Relaxed structures: Mn2SnF6

In Mn2SnF6, a fraction x of the Mn atoms was replaced by Fe. Every composition used one cell of 18 atoms with 4 of these sites, and the atoms and the lattice relaxed.

Mn2SnF6 (P-31m), spin-polarized, relaxed in PBEsol:
{"group": "P-31m", "cell": {"a": 5.535, "c": 5.044}, "sites": [["F", "6k", 0, 0.3543, 0.221], ["Mn", "2c", "1/3", "2/3", 0], ["Sn", "1b", 0, 0, 0.5]]}

Mn2SnF6 (P-31m), spin-polarized, relaxed in r2SCAN:
{"group": "P-31m", "cell": {"a": 5.569, "c": 5.015}, "sites": [["F", "6k", 0, 0.3552, 0.222], ["Mn", "2c", "1/3", "2/3", 0], ["Sn", "1b", 0, 0, 0.5]]}

MnFeSnF6 (C2), spin-polarized, relaxed in PBEsol:
{"group": "C2", "cell": {"a": 5.445, "b": 9.432, "c": 5.113, "beta": 90.0}, "sites": [["F", "4c", 0.1445, 0.4968, 0.7803], ["F", "4c", 0.1729, 0.1793, 0.7803], ["F", "4c", 0.1826, 0.8239, 0.7803], ["Fe", "2a", 0, 0.3334, 0], ["Mn", "2a", 0, 0.6667, 0], ["Sn", "2b", 0, 0, 0.5]]}

MnFe3Sn2F12 (C2), spin-polarized, relaxed in r2SCAN (doubtful: the cells may differ in a second way, such as a distortion that only some of them made, so their differences needn't come from the stated change):
{"group": "C2", "cell": {"a": 11.505, "b": 9.281, "c": 5.393, "beta": 116.22}, "sites": [["F", "4c", 0.0953, 0.2886, 0.7847], ["F", "4c", 0.1033, 0.7118, 0.7757], ["F", "4c", 0.1162, 0.8442, 0.3], ["F", "4c", 0.1162, 0.4998, 0.2165], ["F", "4c", 0.1207, 0.1531, 0.3064], ["F", "4c", 0.1219, 0.001, 0.8147], ["Fe", "2a", 0, 0.3239, 0], ["Fe", "2b", 0, 0.1287, 0.5], ["Fe", "2b", 0, 0.8703, 0.5], ["Mn", "2a", 0, 0.6765, 0], ["Sn", "4c", 0.2376, 0.5017, 0.7231]]}

Fe2SnF6 (C2/m), spin-polarized, relaxed in PBEsol (doubtful: the cells may differ in a second way, such as a distortion that only some of them made, so their differences needn't come from the stated change):
{"group": "C2/m", "cell": {"a": 5.343, "b": 8.468, "c": 5.521, "beta": 92.61}, "sites": [["F", "4i", 0.1436, 0.5, 0.7441], ["F", "8j", 0.1761, 0.1774, 0.8002], ["Fe", "4g", 0, 0.3577, 0], ["Sn", "2c", 0, 0, 0.5]]}

Fe2SnF6 (C2/m), spin-polarized, relaxed in r2SCAN (doubtful: the cells may differ in a second way, such as a distortion that only some of them made, so their differences needn't come from the stated change):
{"group": "C2/m", "cell": {"a": 5.341, "b": 8.46, "c": 5.565, "beta": 92.53}, "sites": [["F", "4i", 0.1424, 0.5, 0.7428], ["F", "8j", 0.1745, 0.1776, 0.802], ["Fe", "4g", 0, 0.3582, 0], ["Sn", "2c", 0, 0, 0.5]]}
